Relaxed structures: Hg

In pure Hg, every Hg atom was replaced by Zn, Cd or In. Each began in the structure of Hg, and the atoms and the lattice relaxed within its symmetry.

Zn (P6/mmm), unstable to distortion according to a learned potential, relaxed in PBE (VASP):
{"group": "P6/mmm", "cell": {"a": 4.405, "c": 2.794}, "sites": [["Zn", "1a", 0, 0, 0], ["Zn", "2d", "1/3", "2/3", 0.5]]}

Cd (P6/mmm), unstable to distortion according to a learned potential, relaxed in PBE (VASP):
{"group": "P6/mmm", "cell": {"a": 5.137, "c": 3.096}, "sites": [["Cd", "1a", 0, 0, 0], ["Cd", "2d", "1/3", "2/3", 0.5]]}

In (P6/mmm), unstable to distortion according to a learned potential, relaxed in PBE (VASP) (doubtful):
{"group": "P6/mmm", "cell": {"a": 5.554, "c": 3.163}, "sites": [["In", "1a", 0, 0, 0], ["In", "2d", "1/3", "2/3", 0.5]]}
